Relaxed structures: Ga5AlP5As

In Ga5AlP5As, every Ga atom was replaced by B or In. Each began in the structure of Ga5AlP5As, and the atoms and the lattice relaxed within its symmetry.

Ga5AlP5As (P3m1), relaxed in r2SCAN (VASP):
{"group": "P3m1", "cell": {"a": 3.87, "c": 19.145}, "sites": [["Al", "1b", "1/3", "2/3", 0.9989], ["As", "1b", "1/3", "2/3", 0.4577], ["Ga", "1b", "1/3", "2/3", 0.3295], ["Ga", "1b", "1/3", "2/3", 0.6688], ["Ga", "1c", "2/3", "1/3", 0.1648], ["Ga", "1c", "2/3", "1/3", 0.5042], ["Ga", "1c", "2/3", "1/3", 0.834], ["P", "1b", "1/3", "2/3", 0.1231], ["P", "1b", "1/3", "2/3", 0.7927], ["P", "1c", "2/3", "1/3", 0.2886], ["P", "1c", "2/3", "1/3", 0.6277], ["P", "1c", "2/3", "1/3", 0.958]]}

Ga5AlP5As (P3m1), relaxed in PBEsol (VASP):
{"group": "P3m1", "cell": {"a": 3.863, "c": 19.099}, "sites": [["Al", "1b", "1/3", "2/3", 0.9989], ["As", "1b", "1/3", "2/3", 0.4577], ["Ga", "1b", "1/3", "2/3", 0.3294], ["Ga", "1b", "1/3", "2/3", 0.6688], ["Ga", "1c", "2/3", "1/3", 0.1648], ["Ga", "1c", "2/3", "1/3", 0.5043], ["Ga", "1c", "2/3", "1/3", 0.8338], ["P", "1b", "1/3", "2/3", 0.1234], ["P", "1b", "1/3", "2/3", 0.7927], ["P", "1c", "2/3", "1/3", 0.2887], ["P", "1c", "2/3", "1/3", 0.6278], ["P", "1c", "2/3", "1/3", 0.9577]]}

B5AlP5As (P3m1), relaxed in PBEsol (VASP):
{"group": "P3m1", "cell": {"a": 3.29, "c": 16.798}, "sites": [["Al", "1b", "1/3", "2/3", 0.0031], ["As", "1b", "1/3", "2/3", 0.4621], ["B", "1b", "1/3", "2/3", 0.3377], ["B", "1b", "1/3", "2/3", 0.6611], ["B", "1c", "2/3", "1/3", 0.182], ["B", "1c", "2/3", "1/3", 0.5057], ["B", "1c", "2/3", "1/3", 0.8168], ["P", "1b", "1/3", "2/3", 0.1441], ["P", "1b", "1/3", "2/3", 0.7791], ["P", "1c", "2/3", "1/3", 0.3003], ["P", "1c", "2/3", "1/3", 0.6226], ["P", "1c", "2/3", "1/3", 0.9335]]}

In5AlP5As (P3m1), held on the lattice of Ga5AlP5As, relaxed in r2SCAN (VASP):
{"group": "P3m1", "cell": {"a": 3.87, "c": 19.145}, "sites": [["Al", "1b", "1/3", "2/3", 0.997], ["As", "1b", "1/3", "2/3", 0.4543], ["In", "1b", "1/3", "2/3", 0.3264], ["In", "1b", "1/3", "2/3", 0.6731], ["In", "1c", "2/3", "1/3", 0.1583], ["In", "1c", "2/3", "1/3", 0.5052], ["In", "1c", "2/3", "1/3", 0.842], ["P", "1b", "1/3", "2/3", 0.1138], ["P", "1b", "1/3", "2/3", 0.7978], ["P", "1c", "2/3", "1/3", 0.283], ["P", "1c", "2/3", "1/3", 0.6295], ["P", "1c", "2/3", "1/3", 0.9677]]}

In5AlP5As (P3m1), held on the lattice of Ga5AlP5As, relaxed in PBEsol (VASP):
{"group": "P3m1", "cell": {"a": 3.863, "c": 19.099}, "sites": [["Al", "1b", "1/3", "2/3", 0.9964], ["As", "1b", "1/3", "2/3", 0.4542], ["In", "1b", "1/3", "2/3", 0.3261], ["In", "1b", "1/3", "2/3", 0.6733], ["In", "1c", "2/3", "1/3", 0.1581], ["In", "1c", "2/3", "1/3", 0.5055], ["In", "1c", "2/3", "1/3", 0.8422], ["P", "1b", "1/3", "2/3", 0.1137], ["P", "1b", "1/3", "2/3", 0.798], ["P", "1c", "2/3", "1/3", 0.2828], ["P", "1c", "2/3", "1/3", 0.6297], ["P", "1c", "2/3", "1/3", 0.9679]]}
